PtNi6Al7 (P4/mmm)

This crystal was derived from IrNi6Al7 (P4/mmm; itself made from NiAl by substitution) by replacing Ir by Pt.

PBE: plane-wave DFT (VASP), gave the structure
PET-OMat-S: machine-learned potential, relaxed for itself

Computing times, on virtual CPUs of a shared server
Method | k-points | One run
PBE (VASP) | 12×12×2 | 1.7 min on 8 CPUs
r2SCAN (VASP) | 12×12×2 | 10 min on 16 CPUs
PET-OMat-S | n/a | under 1 s on 1 CPU
One run is the wall time to compute the 14-atom cell from scratch, at fixed geometry with those k-points, plus any analysis of its bands, orbitals and charges, which differs between methods.

The density of states is a broadened average over interpolated bands, and can be 20% or more from the value at the Fermi level itself. The properties listed below are for a state with no moment on Ni.

Formation energy (eV/atom): PBE gives −0.698, PET-OMat-S gives −0.693
Volume per atom (Å³): PBE gives 12.49, PET-OMat-S gives 12.40
Bulk modulus (GPa): PET-OMat-S gives 162
Density of states within 0.4 eV of E_F (states/eV per atom): PBE gives 0.43

It has no band gap in PBE.

At 0 K, PET-OMat-S finds no imaginary vibration in a supercell of 56 atoms.

The crystal is tetragonal (P4/mmm). Its primitive cell in extended XYZ format, in Å:
14
Lattice="2.9087 0 0 0 0 -2.9087 0 20.6598 0" pbc="T T T"
Al 1.454 18.956 -1.454
Al 1.454 1.704 -1.454
Al 1.454 4.577 -1.454
Al 1.454 7.456 -1.454
Al 1.454 10.33 -1.454
Al 1.454 13.203 -1.454
Al 1.454 16.083 -1.454
Ni 0 17.52 0
Ni 0 3.139 0
Ni 0 6.021 0
Ni 0 8.891 0
Ni 0 11.769 0
Ni 0 14.639 0
Pt 0 0 0